Monoclinic CoPt2Ni from first principles

The starting structure is that of Co (Fm-3m), with 1/2 of the Co replaced by Pt and 1/4 of the Co replaced by Ni in one ordered arrangement.

GPAW relaxed the cell in PBEsol, with GPAW's PBE PAW data sets, plane waves to 650 eV, Gaussian smearing of 0.1 eV. That geometry also served for r2SCAN+rVV10 (VASP). A copy was also relaxed with the machine-learned potential PET-OMat-S.

Computing times, on virtual CPUs of a shared server
Method | k-points | One run
PBEsol (GPAW) | 14×14×8 | 7.1 min on 8 CPUs
r2SCAN+rVV10 (VASP) | 14×14×8 | not given
PET-OMat-S | n/a | under 1 s on 1 CPU
One run is the wall time to compute the 4-atom cell from scratch, at fixed geometry with those k-points, plus any analysis of its bands, orbitals and charges, which differs between methods.

Bulk CoPt2Ni was computed with parallel spins. At its relaxed geometry under PBEsol, the lower of two antiparallel starts ends about 45 meV per magnetic atom higher, and no other order was tried. The k-mesh alone can make changes of about 3% in the density of states, so its trend here is hardly resolved.

data_CoPt2Ni
_symmetry_space_group_name_H-M 'Cm'
_symmetry_Int_Tables_number 8
_cell_length_a 8.793
_cell_length_b 2.668
_cell_length_c 4.505
_cell_angle_alpha 90
_cell_angle_beta 101.4
_cell_angle_gamma 90
loop_
_atom_site_label
_atom_site_fract_x
_atom_site_fract_y
_atom_site_fract_z
Co1 0.9948 0 0.0046
Ni1 0.2558 0 0.7464
Pt1 0.5044 0 0.5204
Pt2 0.7451 0 0.2286

Method | Formation energy (eV/atom) | Spin moment per atom (μB) | Volume per atom (Å³) | Bulk modulus (GPa)
PBEsol | −0.053 | 0.81 | 12.95 | n/a
PET-OMat-S | −0.075 | n/a | 13.39 | 186
r2SCAN+rVV10 | n/a | 0.88 | n/a | n/a

It has no band gap in PBEsol, and the states at the Fermi level are mainly Ni d, Pt d and Co d.

A sample of this composition has been made, with a cell that fits P4/mmm (Woolley et al., 1960).

At 0 K, PET-OMat-S finds no imaginary vibration in a supercell of 32 atoms.